Relaxed structures: Pb3Sn2S2Se3

Films of Pb3Sn2S2Se3 with (11-20) faces were cut to different thicknesses. Each has the bulk's composition, and bare surfaces. The in-plane lattice was held at the bulk's, and all atoms relaxed.

Pb3Sn2S2Se3 (R3m), relaxed in HSE06:
{"group": "R3m", "cell": {"a": 4.263, "c": 52.21}, "sites": [["Pb", "3a", 0, 0, 0.0009], ["Pb", "3a", 0, 0, 0.1977], ["Pb", "3a", 0, 0, 0.3993], ["S", "3a", 0, 0, 0.4991], ["S", "3a", 0, 0, 0.7008], ["Se", "3a", 0, 0, 0.1018], ["Se", "3a", 0, 0, 0.2997], ["Se", "3a", 0, 0, 0.9002], ["Sn", "3a", 0, 0, 0.5994], ["Sn", "3a", 0, 0, 0.8011]]}

The (11-20) surface of Pb3Sn2S2Se3 (R3m), 4.2 Å film, relaxed in HSE06:
20
Lattice="17.6381 0.0149 0 -1.0339 7.3017 0 0 0 15.1067" pbc="T T F"
Pb 9.871 5.137 6.449
Sn 14.045 0.593 6.527
Sn 6.878 2.019 6.533
Pb -0.389 3.467 6.464
Pb 2.679 6.66 6.488
Se 4.675 4.545 6.741
Se 11.854 3.042 6.785
Se 14.92 5.834 6.851
S 8.681 0.081 7.06
S 1.504 1.546 7.059
S 8.164 3.731 8.047
S 0.987 5.197 8.047
Se 15.437 2.183 8.256
Se 11.337 6.693 8.321
Se 5.192 0.894 8.365
Pb 3.196 3.009 8.618
Sn 13.528 4.244 8.58
Sn 6.361 5.67 8.573
Pb -0.906 7.118 8.643
Pb 10.388 1.487 8.658

The (11-20) surface of Pb3Sn2S2Se3 (R3m), 4.2 Å film, relaxed in PBEsol:
20
Lattice="17.3886 0.0069 0 -1.0226 7.2214 0 0 0 15.1067" pbc="T T F"
Sn 6.723 2.098 6.548
Pb -0.449 3.456 6.503
Pb 9.672 5.132 6.495
Pb 2.593 6.59 6.511
Sn 13.806 0.669 6.569
Se 11.737 2.961 6.737
Se 4.666 4.412 6.72
Se 14.76 5.72 6.753
S 8.608 0.035 6.979
S 1.532 1.455 7.002
S 8.097 3.645 8.127
S 1.02 5.065 8.105
Se 5.177 0.801 8.387
Se 15.271 2.11 8.353
Se 11.226 6.571 8.37
Sn 13.294 4.28 8.537
Pb 10.184 1.522 8.612
Pb 3.104 2.979 8.595
Sn 6.212 5.708 8.559
Pb -0.961 7.066 8.603

The (11-20) surface of Pb3Sn2S2Se3 (R3m), 4.2 Å film, relaxed in r2SCAN:
20
Lattice="17.5953 0.0035 0 -1.0361 7.3172 0 0 0 15.1067" pbc="T T F"
Pb -0.387 3.473 6.444
Pb 9.843 5.146 6.432
Sn 14.012 0.575 6.512
Sn 6.863 2.013 6.52
Pb 2.667 6.677 6.473
Se 4.659 4.557 6.747
Se 11.819 3.044 6.791
Se 14.881 5.836 6.864
S 8.66 0.076 7.067
S 1.499 1.548 7.065
S 8.142 3.734 8.04
S 0.981 5.206 8.042
Se 15.399 2.177 8.243
Se 11.301 6.703 8.316
Se 5.177 0.898 8.36
Pb 3.185 3.019 8.634
Sn 13.494 4.234 8.595
Sn 6.345 5.671 8.587
Pb 10.361 1.487 8.675
Pb -0.905 7.132 8.662

The (11-20) surface of Pb3Sn2S2Se3 (R3m), 6.3 Å film, relaxed in HSE06:
30
Lattice="17.6381 0.0149 0 -1.0339 7.3017 0 0 0 17.2134" pbc="T T F"
Se 11.783 3.138 6.537
Se 4.588 4.606 6.537
Sn 14.218 0.549 6.601
S 1.409 1.624 6.649
Sn 7.042 2.007 6.622
Pb -0.267 3.483 6.584
Pb 9.867 4.928 6.595
Se 14.824 5.945 6.565
Pb 2.703 6.426 6.582
S 8.576 0.171 6.7
Pb 0.073 0.012 8.607
Se 5.255 0.769 8.607
Pb 10.363 1.487 8.607
Se 15.543 2.232 8.607
Pb 3.136 2.948 8.607
S 8.242 3.606 8.607
Sn 13.385 4.393 8.607
S 1.061 5.11 8.607
Sn 6.192 5.865 8.607
Se 11.422 6.598 8.607
S 8.576 0.171 10.513
Sn 14.218 0.549 10.613
S 1.409 1.624 10.564
Sn 7.042 2.007 10.591
Pb -0.267 3.483 10.629
Pb 9.867 4.928 10.618
Se 14.824 5.945 10.648
Pb 2.703 6.426 10.632
Se 11.783 3.138 10.677
Se 4.588 4.606 10.676

The (11-20) surface of Pb3Sn2S2Se3 (R3m), 6.3 Å film, relaxed in PBEsol:
30
Lattice="17.3886 0.0069 0 -1.0226 7.2214 0 0 0 17.2134" pbc="T T F"
Sn 14.001 0.588 6.638
Sn 6.91 1.998 6.634
Se 11.64 3.085 6.56
Pb -0.257 3.476 6.586
Se 4.561 4.536 6.568
Pb 9.687 4.88 6.619
Se 14.615 5.859 6.592
Pb 2.632 6.358 6.592
S 8.458 0.135 6.722
S 1.418 1.581 6.654
Se 5.169 0.741 8.607
Pb 10.216 1.457 8.607
Se 15.337 2.236 8.607
Pb 3.105 2.891 8.607
S 8.09 3.575 8.607
Sn 13.211 4.337 8.607
S 1.046 5.058 8.607
Sn 6.122 5.779 8.607
Se 11.237 6.517 8.607
Pb -0.945 7.219 8.607
S 8.458 0.135 10.491
Sn 14.001 0.588 10.575
S 1.418 1.581 10.56
Sn 6.91 1.998 10.579
Pb -0.257 3.476 10.627
Se 4.561 4.536 10.645
Pb 9.687 4.88 10.594
Se 14.615 5.859 10.621
Pb 2.632 6.358 10.621
Se 11.64 3.085 10.653

The (11-20) surface of Pb3Sn2S2Se3 (R3m), 6.3 Å film, relaxed in r2SCAN:
30
Lattice="17.5953 0.0035 0 -1.0361 7.3172 0 0 0 17.2134" pbc="T T F"
Se 11.752 3.149 6.539
Se 4.587 4.621 6.541
Sn 14.187 0.543 6.587
S 1.416 1.628 6.645
Sn 7.017 1.998 6.606
Pb -0.273 3.494 6.576
Pb 9.817 4.939 6.597
Se 14.793 5.944 6.569
Pb 2.681 6.441 6.57
S 8.561 0.159 6.704
Pb 0.085 0.004 8.607
Se 5.238 0.763 8.607
Pb 10.349 1.48 8.607
Se 15.494 2.225 8.607
Pb 3.141 2.944 8.607
S 8.191 3.6 8.607
Sn 13.353 4.387 8.607
S 1.052 5.121 8.607
Sn 6.179 5.862 8.607
Se 11.39 6.611 8.607
S 8.561 0.159 10.509
Sn 14.187 0.543 10.626
S 1.416 1.628 10.569
Sn 7.017 1.998 10.608
Pb -0.273 3.494 10.638
Pb 9.817 4.939 10.617
Se 14.793 5.944 10.644
Pb 2.681 6.441 10.643
Se 11.752 3.149 10.675
Se 4.587 4.621 10.672

The (11-20) surface of Pb3Sn2S2Se3 (R3m), 8.4 Å film, relaxed in HSE06:
40
Lattice="17.6381 0.0149 0 -1.0339 7.3017 0 0 0 19.3201" pbc="T T F"
Pb 9.883 5.092 6.242
Sn 14.093 0.601 6.393
Sn 6.918 1.997 6.361
Pb -0.322 3.503 6.357
Pb 2.631 6.549 6.367
Se 11.854 3.028 6.55
Se 4.681 4.512 6.552
Se 14.933 5.873 6.592
S 8.683 0.082 6.754
S 1.504 1.53 6.781
S 8.2 3.722 7.891
Se 15.472 2.234 8.137
S 0.994 5.17 8.096
Se 5.185 0.806 8.186
Se 11.319 6.668 8.157
Sn 13.479 4.336 8.347
Sn 6.338 5.731 8.338
Pb 10.341 1.529 8.442
Pb 3.181 2.969 8.445
Pb -0.965 7.219 8.457
Pb -0.448 3.568 10.863
Pb 9.824 5.18 10.878
Pb 2.664 6.62 10.875
Sn 13.996 0.685 10.973
Sn 6.855 2.08 10.982
Se 4.668 4.457 11.134
S 1.511 1.519 11.224
Se 11.836 3.017 11.163
Se 14.955 5.885 11.183
S 8.717 0.071 11.429
S 0.987 5.181 12.539
S 8.166 3.733 12.566
Se 15.45 2.222 12.728
Se 5.198 0.861 12.768
Se 11.337 6.679 12.77
Sn 13.576 4.252 12.927
Pb 3.148 2.898 12.953
Sn 6.401 5.647 12.959
Pb -0.839 7.154 12.963
Pb 10.4 1.441 13.078

The (11-20) surface of Pb3Sn2S2Se3 (R3m), 8.4 Å film, relaxed in PBEsol:
40
Lattice="17.3886 0.0069 0 -1.0226 7.2214 0 0 0 19.3201" pbc="T T F"
Pb 9.689 5.036 6.431
Sn 13.879 0.637 6.514
Sn 6.819 2.06 6.531
Pb -0.356 3.495 6.489
Pb 2.569 6.455 6.486
Se 11.706 2.958 6.593
Se 4.649 4.414 6.615
Se 14.75 5.789 6.601
S 8.573 0.052 6.8
S 1.511 1.481 6.754
S 8.108 3.664 8.187
Se 5.138 0.76 8.316
Se 15.273 2.184 8.319
S 1 5.076 8.268
Se 11.206 6.568 8.312
Sn 13.27 4.32 8.4
Sn 6.197 5.732 8.448
Pb 10.173 1.504 8.518
Pb 3.089 2.918 8.492
Pb -0.97 7.174 8.492
Pb -0.459 3.563 10.828
Pb 9.661 5.114 10.802
Pb 2.577 6.529 10.828
Sn 13.781 0.709 10.92
Sn 6.708 2.121 10.872
Se 11.718 2.958 11.008
Se 4.627 4.371 11.004
Se 14.762 5.795 11.001
S 8.619 0.054 11.133
S 1.512 1.466 11.052
S 8.062 3.663 12.521
S 1 5.091 12.566
Se 5.161 0.803 12.705
Se 15.261 2.179 12.719
Se 11.195 6.569 12.727
Pb 3.08 2.844 12.834
Sn 13.368 4.247 12.806
Sn 6.307 5.671 12.789
Pb -0.868 7.105 12.831
Pb 10.2 1.425 12.889

The (11-20) surface of Pb3Sn2S2Se3 (R3m), 8.4 Å film, relaxed in r2SCAN:
40
Lattice="17.5953 0.0035 0 -1.0361 7.3172 0 0 0 19.3201" pbc="T T F"
Pb 9.854 5.09 6.219
Sn 6.91 1.989 6.345
Pb -0.306 3.515 6.34
Sn 14.064 0.582 6.358
Pb 2.614 6.551 6.357
Se 11.812 3.029 6.574
Se 4.661 4.526 6.576
Se 14.897 5.881 6.609
S 8.664 0.08 6.771
S 1.498 1.534 6.809
S 8.174 3.728 7.89
Se 15.427 2.236 8.103
S 0.981 5.184 8.114
Se 11.283 6.68 8.133
Se 5.17 0.81 8.169
Sn 13.447 4.33 8.359
Sn 6.33 5.733 8.36
Pb 10.313 1.519 8.482
Pb 3.174 2.969 8.484
Pb -0.97 7.238 8.498
Pb -0.452 3.579 10.822
Pb 9.795 5.177 10.838
Pb 2.656 6.628 10.837
Sn 13.965 0.672 10.961
Sn 6.848 2.074 10.96
S 1.5 1.526 11.206
Se 11.801 3.021 11.187
Se 4.652 4.469 11.151
Se 14.909 5.894 11.217
S 8.692 0.069 11.43
S 8.146 3.739 12.549
S 0.98 5.193 12.511
Se 5.179 0.867 12.744
Se 15.415 2.222 12.711
Se 11.293 6.687 12.746
Pb 3.132 2.892 12.963
Sn 13.545 4.24 12.962
Sn 6.392 5.648 12.976
Pb -0.824 7.174 12.98
Pb 10.373 1.432 13.101
